Relaxed structures: YSc5In2N8

A uniaxial stress strained YSc5In2N8 along [11-20]. Positive strain is tensile. The atoms and the rest of the lattice relaxed, so that the only stress is the imposed one.

YSc5In2N8 (R3m), +1.5% uniaxial strain along [11-20], relaxed in r2SCAN:
{"group": "Cm", "cell": {"a": 5.622, "b": 3.306, "c": 21.062, "beta": 94.87}, "sites": [["In", "2a", 0.0005, 0.5, 0.5058], ["In", "2a", 0.3743, 0, 0.1206], ["N", "2a", 0.0636, 0.5, 0.6913], ["N", "2a", 0.064, 0, 0.1858], ["N", "2a", 0.1851, 0.5, 0.0562], ["N", "2a", 0.1902, 0, 0.571], ["N", "2a", 0.3118, 0, 0.9359], ["N", "2a", 0.3118, 0.5, 0.4419], ["N", "2a", 0.4375, 0, 0.3062], ["N", "2a", 0.4377, 0.5, 0.8136], ["Sc", "2a", 0.1246, 0.5, 0.8743], ["Sc", "2a", 0.2488, 0.5, 0.2442], ["Sc", "2a", 0.2502, 0, 0.7521], ["Sc", "2a", 0.3753, 0.5, 0.6295], ["Sc", "2a", 0.4996, 0.5, 0.9969], ["Y", "2a", 0.125, 0, 0.3749]]}

YSc5In2N8 (R3m), +1.5% uniaxial strain along [11-20], relaxed in PBE:
{"group": "Cm", "cell": {"a": 5.651, "b": 3.324, "c": 21.151, "beta": 94.83}, "sites": [["In", "2a", 0.0004, 0.5, 0.5058], ["In", "2a", 0.3741, 0, 0.1205], ["N", "2a", 0.0639, 0.5, 0.6916], ["N", "2a", 0.0645, 0, 0.1865], ["N", "2a", 0.1846, 0.5, 0.0554], ["N", "2a", 0.1909, 0, 0.5718], ["N", "2a", 0.3115, 0.5, 0.4413], ["N", "2a", 0.3116, 0, 0.9356], ["N", "2a", 0.4377, 0, 0.3064], ["N", "2a", 0.4378, 0.5, 0.8136], ["Sc", "2a", 0.1245, 0.5, 0.8741], ["Sc", "2a", 0.2488, 0.5, 0.2443], ["Sc", "2a", 0.2502, 0, 0.7521], ["Sc", "2a", 0.3753, 0.5, 0.6298], ["Sc", "2a", 0.4994, 0.5, 0.9964], ["Y", "2a", 0.1249, 0, 0.3748]]}

YSc5In2N8 (R3m), +3% uniaxial strain along [11-20], relaxed in r2SCAN:
{"group": "Cm", "cell": {"a": 5.602, "b": 3.355, "c": 21.005, "beta": 94.59}, "sites": [["In", "2a", 0.3749, 0, 0.1206], ["In", "2a", 0.4991, 0, 0.5057], ["N", "2a", 0.0636, 0.5, 0.6913], ["N", "2a", 0.0662, 0, 0.1859], ["N", "2a", 0.1847, 0.5, 0.0562], ["N", "2a", 0.1904, 0, 0.571], ["N", "2a", 0.3096, 0.5, 0.4418], ["N", "2a", 0.3115, 0, 0.9359], ["N", "2a", 0.4376, 0.5, 0.8136], ["N", "2a", 0.4397, 0, 0.3063], ["Sc", "2a", 0.1243, 0.5, 0.8743], ["Sc", "2a", 0.2496, 0.5, 0.2441], ["Sc", "2a", 0.2498, 0, 0.752], ["Sc", "2a", 0.3742, 0.5, 0.6294], ["Sc", "2a", 0.4999, 0.5, 0.9969], ["Y", "2a", 0.1249, 0, 0.3749]]}

YSc5In2N8 (R3m), +3% uniaxial strain along [11-20], relaxed in PBE:
{"group": "Cm", "cell": {"a": 5.63, "b": 3.373, "c": 21.095, "beta": 94.51}, "sites": [["In", "2a", 0.3746, 0, 0.1205], ["In", "2a", 0.4991, 0, 0.5057], ["N", "2a", 0.0641, 0.5, 0.6916], ["N", "2a", 0.067, 0, 0.1866], ["N", "2a", 0.1838, 0.5, 0.0554], ["N", "2a", 0.1914, 0, 0.5719], ["N", "2a", 0.3091, 0.5, 0.4412], ["N", "2a", 0.3113, 0, 0.9357], ["N", "2a", 0.4377, 0.5, 0.8136], ["N", "2a", 0.44, 0, 0.3065], ["Sc", "2a", 0.1241, 0.5, 0.8741], ["Sc", "2a", 0.2495, 0.5, 0.2443], ["Sc", "2a", 0.2498, 0, 0.7521], ["Sc", "2a", 0.3742, 0.5, 0.6297], ["Sc", "2a", 0.4996, 0.5, 0.9964], ["Y", "2a", 0.1246, 0, 0.3748]]}

YSc5In2N8 (R3m), +4.5% uniaxial strain along [11-20], relaxed in r2SCAN:
{"group": "Cm", "cell": {"a": 5.582, "b": 3.404, "c": 20.953, "beta": 94.27}, "sites": [["In", "2a", 0.3753, 0, 0.1206], ["In", "2a", 0.4978, 0, 0.5057], ["N", "2a", 0.0639, 0.5, 0.6913], ["N", "2a", 0.0686, 0, 0.186], ["N", "2a", 0.184, 0.5, 0.0562], ["N", "2a", 0.1909, 0, 0.5711], ["N", "2a", 0.3073, 0.5, 0.4417], ["N", "2a", 0.3112, 0, 0.936], ["N", "2a", 0.4375, 0.5, 0.8136], ["N", "2a", 0.4419, 0, 0.3064], ["Sc", "2a", 0.124, 0.5, 0.8743], ["Sc", "2a", 0.2494, 0, 0.7519], ["Sc", "2a", 0.2504, 0.5, 0.2441], ["Sc", "2a", 0.3733, 0.5, 0.6293], ["Sc", "2a", 0.5, 0.5, 0.9969], ["Y", "2a", 0.1246, 0, 0.3749]]}

YSc5In2N8 (R3m), +4.5% uniaxial strain along [11-20], relaxed in PBE:
{"group": "Cm", "cell": {"a": 5.61, "b": 3.422, "c": 21.043, "beta": 94.14}, "sites": [["In", "2a", 0.3748, 0, 0.1204], ["In", "2a", 0.4977, 0, 0.5056], ["N", "2a", 0.0648, 0.5, 0.6916], ["N", "2a", 0.0696, 0, 0.1868], ["N", "2a", 0.1827, 0.5, 0.0555], ["N", "2a", 0.1925, 0, 0.572], ["N", "2a", 0.3067, 0.5, 0.4412], ["N", "2a", 0.3108, 0, 0.9357], ["N", "2a", 0.4378, 0.5, 0.8137], ["N", "2a", 0.4424, 0, 0.3067], ["Sc", "2a", 0.1236, 0.5, 0.874], ["Sc", "2a", 0.2494, 0, 0.752], ["Sc", "2a", 0.2501, 0.5, 0.2442], ["Sc", "2a", 0.3735, 0.5, 0.6296], ["Sc", "2a", 0.4995, 0.5, 0.9964], ["Y", "2a", 0.1243, 0, 0.3747]]}

YSc5In2N8 (R3m), +4.5% uniaxial strain along [11-20], other dimensions held, relaxed in r2SCAN:
{"group": "Cm", "cell": {"a": 5.642, "b": 3.404, "c": 21.13, "beta": 95.11}, "sites": [["In", "2a", 0.3757, 0, 0.1207], ["In", "2a", 0.4981, 0, 0.5056], ["N", "2a", 0.0626, 0.5, 0.6912], ["N", "2a", 0.0663, 0, 0.186], ["N", "2a", 0.1864, 0.5, 0.0563], ["N", "2a", 0.1885, 0, 0.5709], ["N", "2a", 0.3097, 0.5, 0.4417], ["N", "2a", 0.3124, 0, 0.936], ["N", "2a", 0.4375, 0.5, 0.8136], ["N", "2a", 0.4407, 0, 0.3065], ["Sc", "2a", 0.002, 0, 0.997], ["Sc", "2a", 0.1248, 0.5, 0.8743], ["Sc", "2a", 0.2489, 0, 0.7519], ["Sc", "2a", 0.2491, 0.5, 0.2442], ["Sc", "2a", 0.3717, 0.5, 0.6292], ["Y", "2a", 0.1256, 0, 0.3749]]}

YSc5In2N8 (R3m), +4.5% uniaxial strain along [11-20], other dimensions held, relaxed in PBE:
{"group": "Cm", "cell": {"a": 5.672, "b": 3.422, "c": 21.214, "beta": 95.11}, "sites": [["In", "2a", 0.3756, 0, 0.1205], ["In", "2a", 0.498, 0, 0.5055], ["N", "2a", 0.0628, 0.5, 0.6916], ["N", "2a", 0.0667, 0, 0.1868], ["N", "2a", 0.1863, 0.5, 0.0555], ["N", "2a", 0.1888, 0, 0.5718], ["N", "2a", 0.3097, 0.5, 0.4411], ["N", "2a", 0.3126, 0, 0.9358], ["N", "2a", 0.4377, 0.5, 0.8136], ["N", "2a", 0.441, 0, 0.3067], ["Sc", "2a", 0.0024, 0, 0.9965], ["Sc", "2a", 0.1248, 0.5, 0.8741], ["Sc", "2a", 0.2485, 0.5, 0.2443], ["Sc", "2a", 0.2485, 0, 0.7519], ["Sc", "2a", 0.3709, 0.5, 0.6295], ["Y", "2a", 0.1257, 0, 0.3747]]}
